Relaxed structures: TiSn2PtS8

A uniaxial stress strained TiSn2PtS8 along [100]. Positive strain is tensile. Indices refer to the conventional cell of the ordered crystal (P2/m). The atoms and the rest of the lattice relaxed, so that the only stress is the imposed one.

TiSn2PtS8 (P2/m), -0.75% uniaxial strain along [100], relaxed in PBE+D3(BJ) (GPAW):
{"group": "P2/m", "cell": {"a": 6.219, "b": 3.579, "c": 10.864, "beta": 90.04}, "sites": [["Pt", "1a", 0, 0, 0], ["S", "2m", 0.3118, 0, 0.8705], ["S", "2m", 0.3194, 0, 0.3662], ["S", "2n", 0.1476, 0.5, 0.1204], ["S", "2n", 0.1509, 0.5, 0.6275], ["Sn", "1e", 0.5, 0.5, 0], ["Sn", "1h", 0.5, 0.5, 0.5], ["Ti", "1c", 0, 0, 0.5]]}

TiSn2PtS8 (P2/m), -1.5% uniaxial strain along [100], relaxed in PBE+D3(BJ) (GPAW):
{"group": "P2/m", "cell": {"a": 6.172, "b": 3.585, "c": 10.904, "beta": 90.26}, "sites": [["Pt", "1a", 0, 0, 0], ["S", "2m", 0.3121, 0, 0.8704], ["S", "2m", 0.3191, 0, 0.3662], ["S", "2n", 0.1477, 0.5, 0.1203], ["S", "2n", 0.1512, 0.5, 0.6275], ["Sn", "1e", 0.5, 0.5, 0], ["Sn", "1h", 0.5, 0.5, 0.5], ["Ti", "1c", 0, 0, 0.5]]}

TiSn2PtS8 (P2/m), -2.25% uniaxial strain along [100], relaxed in PBE+D3(BJ) (GPAW):
{"group": "P2/m", "cell": {"a": 6.125, "b": 3.591, "c": 10.946, "beta": 90.5}, "sites": [["Pt", "1a", 0, 0, 0], ["S", "2m", 0.3123, 0, 0.8704], ["S", "2m", 0.3188, 0, 0.3663], ["S", "2n", 0.1477, 0.5, 0.1202], ["S", "2n", 0.1515, 0.5, 0.6275], ["Sn", "1e", 0.5, 0.5, 0], ["Sn", "1h", 0.5, 0.5, 0.5], ["Ti", "1c", 0, 0, 0.5]]}

TiSn2PtS8 (P2/m), -2.25% uniaxial strain along [100], other dimensions held, relaxed in PBE+D3(BJ) (GPAW):
{"group": "P2/m", "cell": {"a": 6.125, "b": 3.573, "c": 10.826, "beta": 90.17}, "sites": [["Pt", "1a", 0, 0, 0], ["S", "2m", 0.3145, 0, 0.1312], ["S", "2m", 0.3207, 0, 0.6354], ["S", "2n", 0.1462, 0.5, 0.8784], ["S", "2n", 0.1496, 0.5, 0.3712], ["Sn", "1e", 0.5, 0.5, 0], ["Sn", "1h", 0.5, 0.5, 0.5], ["Ti", "1c", 0, 0, 0.5]]}
